Relaxed structures: Ta2Nb2VN5

One point defect at a time was put into Ta2Nb2VN5: Nb vacancy; V-on-Ta antisite; N interstitial. The perfect cell has 40 atoms. Its lattice was held, and the atoms relaxed.

Ta2Nb2VN5 (P-6m2), relaxed in PBEsol:
{"group": "P-6m2", "cell": {"a": 2.897, "c": 14.079}, "sites": [["N", "1b", 0, 0, 0.5], ["N", "2g", 0, 0, 0.0921], ["N", "2g", 0, 0, 0.2953], ["Nb", "2h", "1/3", "2/3", 0.398], ["Ta", "2h", "1/3", "2/3", 0.1935], ["V", "1c", "1/3", "2/3", 0]]}

Ta2Nb2VN5 (P-6m2), relaxed in r2SCAN+D3(BJ)-ATM:
{"group": "P-6m2", "cell": {"a": 2.907, "c": 14.134}, "sites": [["N", "1b", 0, 0, 0.5], ["N", "2g", 0, 0, 0.0922], ["N", "2g", 0, 0, 0.295], ["Nb", "2h", "1/3", "2/3", 0.3979], ["Ta", "2h", "1/3", "2/3", 0.1934], ["V", "1c", "1/3", "2/3", 0]]}

A neutral Nb vacancy in Ta2Nb2VN5 (P-6m2), 40-atom cell, relaxed in r2SCAN:
{"group": "P3m1", "cell": {"a": 5.826, "c": 14.157}, "sites": [["N", "1b", "1/3", "2/3", 0.0923], ["N", "1b", "1/3", "2/3", 0.298], ["N", "1b", "1/3", "2/3", 0.4968], ["N", "1b", "1/3", "2/3", 0.705], ["N", "1b", "1/3", "2/3", 0.9075], ["N", "3d", 0.3307, 0.1653, 0.0945], ["N", "3d", 0.3321, 0.166, 0.7029], ["N", "3d", 0.3322, 0.1661, 0.9078], ["N", "3d", 0.3489, 0.1745, 0.5006], ["N", "3d", 0.3493, 0.1747, 0.2942], ["Nb", "1a", 0, 0, 0.5915], ["Nb", "3d", 0.5015, 0.0029, 0.6007], ["Nb", "3d", 0.5052, 0.0103, 0.398], ["Ta", "1a", 0, 0, 0.2048], ["Ta", "1a", 0, 0, 0.8046], ["Ta", "3d", 0.0002, 0.5001, 0.8057], ["Ta", "3d", 0.5013, 0.0026, 0.1945], ["V", "1a", 0, 0, 0.0023], ["V", "3d", 0.0004, 0.5002, 0.0008]]}

A neutral Nb vacancy in Ta2Nb2VN5 (P-6m2), 40-atom cell, relaxed in PBEsol:
{"group": "P3m1", "cell": {"a": 5.794, "c": 14.079}, "sites": [["N", "1b", "1/3", "2/3", 0.0919], ["N", "1b", "1/3", "2/3", 0.2979], ["N", "1b", "1/3", "2/3", 0.4973], ["N", "1b", "1/3", "2/3", 0.7047], ["N", "1b", "1/3", "2/3", 0.9077], ["N", "3d", 0.3306, 0.1653, 0.0941], ["N", "3d", 0.3319, 0.166, 0.7026], ["N", "3d", 0.3322, 0.1661, 0.9081], ["N", "3d", 0.3492, 0.1746, 0.5008], ["N", "3d", 0.3497, 0.1748, 0.2944], ["Nb", "1a", 0, 0, 0.5916], ["Nb", "3d", 0.5014, 0.0028, 0.6006], ["Nb", "3d", 0.5045, 0.0091, 0.3981], ["Ta", "1a", 0, 0, 0.2046], ["Ta", "1a", 0, 0, 0.8045], ["Ta", "3d", 0.0002, 0.5001, 0.8056], ["Ta", "3d", 0.5012, 0.0024, 0.1946], ["V", "1a", 0, 0, 0.0023], ["V", "3d", 0.0004, 0.5002, 0.0008]]}

A neutral Nb vacancy in Ta2Nb2VN5 (P-6m2), 40-atom cell, relaxed in r2SCAN+D3(BJ)-ATM:
{"group": "P3m1", "cell": {"a": 5.814, "c": 14.134}, "sites": [["N", "1b", "1/3", "2/3", 0.0923], ["N", "1b", "1/3", "2/3", 0.298], ["N", "1b", "1/3", "2/3", 0.4969], ["N", "1b", "1/3", "2/3", 0.7049], ["N", "1b", "1/3", "2/3", 0.9076], ["N", "3d", 0.3306, 0.1653, 0.0944], ["N", "3d", 0.332, 0.166, 0.7028], ["N", "3d", 0.3322, 0.1661, 0.9079], ["N", "3d", 0.3486, 0.1743, 0.5005], ["N", "3d", 0.349, 0.1745, 0.2943], ["Nb", "1a", 0, 0, 0.5915], ["Nb", "3d", 0.5014, 0.0029, 0.6007], ["Nb", "3d", 0.505, 0.0101, 0.398], ["Ta", "1a", 0, 0, 0.2048], ["Ta", "1a", 0, 0, 0.8046], ["Ta", "3d", 0.0002, 0.5001, 0.8057], ["Ta", "3d", 0.5013, 0.0026, 0.1945], ["V", "1a", 0, 0, 0.0023], ["V", "3d", 0.0004, 0.5002, 0.0008]]}

A neutral V-on-Ta antisite in Ta2Nb2VN5 (P-6m2), 40-atom cell, relaxed in r2SCAN:
{"group": "P3m1", "cell": {"a": 5.826, "c": 14.157}, "sites": [["N", "1b", "1/3", "2/3", 0.0932], ["N", "1b", "1/3", "2/3", 0.2939], ["N", "1b", "1/3", "2/3", 0.4995], ["N", "1b", "1/3", "2/3", 0.705], ["N", "1b", "1/3", "2/3", 0.9081], ["N", "3d", 0.3312, 0.1656, 0.0945], ["N", "3d", 0.3321, 0.166, 0.2929], ["N", "3d", 0.3326, 0.1663, 0.499], ["N", "3d", 0.3329, 0.1665, 0.9088], ["N", "3d", 0.3331, 0.1665, 0.705], ["Nb", "1a", 0, 0, 0.3949], ["Nb", "1a", 0, 0, 0.6015], ["Nb", "3d", 0.5, 0, 0.3969], ["Nb", "3d", 0.5, 0, 0.6017], ["Ta", "1a", 0, 0, 0.8073], ["Ta", "3d", 0.5, 0, 0.807], ["Ta", "3d", 0.5011, 0.0022, 0.1934], ["V", "1a", 0, 0, 0.0033], ["V", "1a", 0, 0, 0.1935], ["V", "3d", 0, 0.5, 0.0009]]}

A neutral V-on-Ta antisite in Ta2Nb2VN5 (P-6m2), 40-atom cell, relaxed in PBEsol:
{"group": "P3m1", "cell": {"a": 5.794, "c": 14.079}, "sites": [["N", "1b", "1/3", "2/3", 0.0929], ["N", "1b", "1/3", "2/3", 0.2944], ["N", "1b", "1/3", "2/3", 0.4994], ["N", "1b", "1/3", "2/3", 0.7046], ["N", "1b", "1/3", "2/3", 0.9084], ["N", "3d", 0.33, 0.165, 0.0944], ["N", "3d", 0.3309, 0.1655, 0.2931], ["N", "3d", 0.3326, 0.1663, 0.499], ["N", "3d", 0.3329, 0.1664, 0.909], ["N", "3d", 0.3331, 0.1665, 0.7047], ["Nb", "1a", 0, 0, 0.3952], ["Nb", "1a", 0, 0, 0.6014], ["Nb", "3d", 0, 0.5, 0.3969], ["Nb", "3d", 0.5, 0.0001, 0.6015], ["Ta", "1a", 0, 0, 0.8072], ["Ta", "3d", 0.5, 0.0001, 0.8069], ["Ta", "3d", 0.5009, 0.0018, 0.1935], ["V", "1a", 0, 0, 0.0032], ["V", "1a", 0, 0, 0.1936], ["V", "3d", 0.0002, 0.5001, 0.001]]}

A neutral V-on-Ta antisite in Ta2Nb2VN5 (P-6m2), 40-atom cell, relaxed in r2SCAN+D3(BJ)-ATM:
{"group": "P3m1", "cell": {"a": 5.814, "c": 14.134}, "sites": [["N", "1b", "1/3", "2/3", 0.0932], ["N", "1b", "1/3", "2/3", 0.2939], ["N", "1b", "1/3", "2/3", 0.4994], ["N", "1b", "1/3", "2/3", 0.705], ["N", "1b", "1/3", "2/3", 0.9082], ["N", "3d", 0.331, 0.1655, 0.0944], ["N", "3d", 0.3319, 0.166, 0.2929], ["N", "3d", 0.3326, 0.1663, 0.499], ["N", "3d", 0.3329, 0.1665, 0.9089], ["N", "3d", 0.3331, 0.1665, 0.705], ["Nb", "1a", 0, 0, 0.395], ["Nb", "1a", 0, 0, 0.6015], ["Nb", "3d", 0.5, 0, 0.3969], ["Nb", "3d", 0.5, 0, 0.6016], ["Ta", "1a", 0, 0, 0.8073], ["Ta", "3d", 0.5, 0, 0.807], ["Ta", "3d", 0.5011, 0.0022, 0.1934], ["V", "1a", 0, 0, 0.0033], ["V", "1a", 0, 0, 0.1935], ["V", "3d", 0.0001, 0.5, 0.0009]]}

A neutral N interstitial in Ta2Nb2VN5 (P-6m2), 40-atom cell, relaxed in r2SCAN:
{"group": "P3m1", "cell": {"a": 5.826, "c": 14.157}, "sites": [["N", "1a", 0, 0, 0.1093], ["N", "1a", 0, 0, 0.3], ["N", "1a", 0, 0, 0.5005], ["N", "1a", 0, 0, 0.6994], ["N", "1a", 0, 0, 0.868], ["N", "1a", 0, 0, 0.9584], ["N", "3d", 0.002, 0.501, 0.098], ["N", "3d", 0.0044, 0.5022, 0.908], ["N", "3d", 0.5003, 0.0005, 0.5007], ["N", "3d", 0.5006, 0.0012, 0.2989], ["N", "3d", 0.5007, 0.0015, 0.7023], ["Nb", "1c", "2/3", "1/3", 0.4], ["Nb", "1c", "2/3", "1/3", 0.602], ["Nb", "3d", 0.1665, 0.3329, 0.6006], ["Nb", "3d", 0.1667, 0.3335, 0.4003], ["Ta", "1c", "2/3", "1/3", 0.1972], ["Ta", "1c", "2/3", "1/3", 0.8071], ["Ta", "3d", 0.1667, 0.3334, 0.1998], ["Ta", "3d", 0.1713, 0.3425, 0.8005], ["V", "1c", "2/3", "1/3", 0.0023], ["V", "3d", 0.1738, 0.3476, 0.0094]]}

A neutral N interstitial in Ta2Nb2VN5 (P-6m2), 40-atom cell, relaxed in PBEsol:
{"group": "P3m1", "cell": {"a": 5.794, "c": 14.079}, "sites": [["N", "1a", 0, 0, 0.1085], ["N", "1a", 0, 0, 0.3002], ["N", "1a", 0, 0, 0.5005], ["N", "1a", 0, 0, 0.6995], ["N", "1a", 0, 0, 0.8681], ["N", "1a", 0, 0, 0.9586], ["N", "3d", 0.0014, 0.5007, 0.0978], ["N", "3d", 0.0047, 0.5023, 0.9083], ["N", "3d", 0.5002, 0.0005, 0.5008], ["N", "3d", 0.5006, 0.0013, 0.2992], ["N", "3d", 0.501, 0.002, 0.7019], ["Nb", "1c", "2/3", "1/3", 0.4001], ["Nb", "1c", "2/3", "1/3", 0.6018], ["Nb", "3d", 0.1665, 0.3329, 0.6006], ["Nb", "3d", 0.1668, 0.3335, 0.4004], ["Ta", "1c", "2/3", "1/3", 0.1974], ["Ta", "1c", "2/3", "1/3", 0.807], ["Ta", "3d", 0.1668, 0.3336, 0.1998], ["Ta", "3d", 0.1714, 0.3428, 0.8005], ["V", "1c", "2/3", "1/3", 0.0024], ["V", "3d", 0.174, 0.3479, 0.0093]]}

A neutral N interstitial in Ta2Nb2VN5 (P-6m2), 40-atom cell, relaxed in r2SCAN+D3(BJ)-ATM:
{"group": "P3m1", "cell": {"a": 5.814, "c": 14.134}, "sites": [["N", "1a", 0, 0, 0.1091], ["N", "1a", 0, 0, 0.3], ["N", "1a", 0, 0, 0.5005], ["N", "1a", 0, 0, 0.6995], ["N", "1a", 0, 0, 0.868], ["N", "1a", 0, 0, 0.9584], ["N", "3d", 0.0018, 0.5009, 0.098], ["N", "3d", 0.0045, 0.5022, 0.9081], ["N", "3d", 0.5003, 0.0005, 0.5007], ["N", "3d", 0.5006, 0.0012, 0.2989], ["N", "3d", 0.5008, 0.0016, 0.7023], ["Nb", "1c", "2/3", "1/3", 0.4], ["Nb", "1c", "2/3", "1/3", 0.602], ["Nb", "3d", 0.1665, 0.3329, 0.6006], ["Nb", "3d", 0.1668, 0.3335, 0.4003], ["Ta", "1c", "2/3", "1/3", 0.1972], ["Ta", "1c", "2/3", "1/3", 0.8071], ["Ta", "3d", 0.1667, 0.3334, 0.1997], ["Ta", "3d", 0.1713, 0.3426, 0.8006], ["V", "1c", "2/3", "1/3", 0.0023], ["V", "3d", 0.1738, 0.3477, 0.0094]]}
